Relaxed structures: MoSSe

In MoSSe, every Mo atom was replaced by Ti, Sn or W. Each began in the structure of MoSSe, and the atoms and the lattice relaxed within its symmetry.

TiSSe (P-3m1), relaxed in PBE+D3(BJ):
{"group": "P-3m1", "cell": {"a": 3.381, "c": 11.998}, "sites": [["S", "2d", "1/3", "2/3", 0.6184], ["Se", "2d", "1/3", "2/3", 0.8768], ["Ti", "2d", "1/3", "2/3", 0.2636]]}

SnSSe (P-3m1), unstable to distortion according to a learned potential, relaxed in PBE+D3(BJ):
{"group": "P-3m1", "cell": {"a": 3.726, "c": 11.479}, "sites": [["S", "2d", "1/3", "2/3", 0.6116], ["Se", "2d", "1/3", "2/3", 0.9051], ["Sn", "2d", "1/3", "2/3", 0.2532]]}

SnSSe (P-3m1), held on the lattice of MoSSe, relaxed in PBE+D3(BJ):
{"group": "P-3m1", "cell": {"a": 3.212, "c": 12.423}, "sites": [["S", "2d", "1/3", "2/3", 0.5943], ["Se", "2d", "1/3", "2/3", 0.9208], ["Sn", "2d", "1/3", "2/3", 0.2684]]}
